Relaxed structures: Ca2Ni6SiC

In Ca2Ni6SiC, every Si atom was replaced by Ga or Sn. Each began in the structure of Ca2Ni6SiC, and the atoms and the lattice relaxed within its symmetry.

Ca2Ni6SiC (R-3m), relaxed in PBEsol (VASP):
{"group": "R-3m", "cell": {"a": 5.28, "c": 16.697}, "sites": [["C", "3b", 0, 0, 0.5], ["Ca", "6c", 0, 0, 0.2834], ["Ni", "18h", 0.0242, 0.5121, 0.7772], ["Si", "3a", 0, 0, 0]]}

Ca2Ni6GaC (R-3m), relaxed in PBEsol (VASP):
{"group": "R-3m", "cell": {"a": 5.243, "c": 17.434}, "sites": [["C", "3b", 0, 0, 0.5], ["Ca", "6c", 0, 0, 0.2818], ["Ga", "3a", 0, 0, 0], ["Ni", "18h", 0.0234, 0.5117, 0.779]]}

Ca2Ni6SnC (R-3m), relaxed in PBEsol (VASP):
{"group": "R-3m", "cell": {"a": 5.308, "c": 18.106}, "sites": [["C", "3b", 0, 0, 0.5], ["Ca", "6c", 0, 0, 0.2758], ["Ni", "18h", 0.0184, 0.5092, 0.7813], ["Sn", "3a", 0, 0, 0]]}
